Relaxed structures: MnAu2Al

In MnAu2Al, one Mn atom in 8 was replaced by Ni or Re. All runs used one cell of 32 atoms, in which the atoms and the lattice relaxed.

MnAu2Al (P4/mmm), spin-polarized, not the ground state, relaxed in r2SCAN:
{"group": "P4/mmm", "cell": {"a": 4.439, "c": 3.296}, "sites": [["Al", "1c", 0.5, 0.5, 0], ["Au", "2e", 0, 0.5, 0.5], ["Mn", "1a", 0, 0, 0]]}

MnAu2Al (P4/mmm), spin-polarized, not the ground state, relaxed in PBEsol (doubtful: it relaxed to a cell whose proportions differ from the given one's by over 8%):
{"group": "P4/mmm", "cell": {"a": 4.249, "c": 3.469}, "sites": [["Al", "1c", 0.5, 0.5, 0], ["Au", "2e", 0, 0.5, 0.5], ["Mn", "1a", 0, 0, 0]]}

Ni substituting for Mn in MnAu2Al (P4/mmm), 1 in 8, spin-polarized, not the ground state, relaxed in r2SCAN:
{"group": "I4/mmm", "cell": {"a": 8.824, "c": 13.19}, "sites": [["Al", "8f", 0.25, 0.25, 0.25], ["Al", "8h", 0.2455, 0.2455, 0], ["Au", "16n", 0, 0.2468, 0.124], ["Au", "16n", 0, 0.2509, 0.3761], ["Mn", "2b", 0, 0, 0.5], ["Mn", "4c", 0, 0.5, 0], ["Mn", "4d", 0, 0.5, 0.25], ["Mn", "4e", 0, 0, 0.2514], ["Ni", "2a", 0, 0, 0]]}

Ni substituting for Mn in MnAu2Al (P4/mmm), 1 in 8, spin-polarized, not the ground state, relaxed in PBEsol (doubtful: it relaxed to a cell whose proportions differ from the given one's by over 8%):
{"group": "I4/mmm", "cell": {"a": 8.42, "c": 13.972}, "sites": [["Al", "8f", 0.25, 0.25, 0.25], ["Al", "8h", 0.2425, 0.2425, 0], ["Au", "16n", 0, 0.2488, 0.126], ["Au", "16n", 0, 0.2505, 0.3773], ["Mn", "2b", 0, 0, 0.5], ["Mn", "4c", 0, 0.5, 0], ["Mn", "4d", 0, 0.5, 0.25], ["Mn", "4e", 0, 0, 0.2519], ["Ni", "2a", 0, 0, 0]]}

Re substituting for Mn in MnAu2Al (P4/mmm), 1 in 8, spin-polarized, not the ground state, relaxed in r2SCAN (doubtful):
{"group": "I4/mmm", "cell": {"a": 8.533, "c": 14.253}, "sites": [["Al", "8f", 0.25, 0.25, 0.25], ["Al", "8h", 0.2318, 0.2318, 0], ["Au", "16n", 0, 0.2491, 0.3797], ["Au", "16n", 0, 0.2536, 0.132], ["Mn", "2b", 0, 0, 0.5], ["Mn", "4c", 0, 0.5, 0], ["Mn", "4d", 0, 0.5, 0.25], ["Mn", "4e", 0, 0, 0.253], ["Re", "2a", 0, 0, 0]]}

Re substituting for Mn in MnAu2Al (P4/mmm), 1 in 8, spin-polarized, not the ground state, relaxed in PBEsol:
{"group": "I4/mmm", "cell": {"a": 8.254, "c": 14.637}, "sites": [["Al", "8f", 0.25, 0.25, 0.25], ["Al", "8h", 0.2327, 0.2327, 0], ["Au", "16n", 0, 0.2483, 0.3805], ["Au", "16n", 0, 0.254, 0.1324], ["Mn", "2b", 0, 0, 0.5], ["Mn", "4c", 0, 0.5, 0], ["Mn", "4d", 0, 0.5, 0.25], ["Mn", "4e", 0, 0, 0.2535], ["Re", "2a", 0, 0, 0]]}
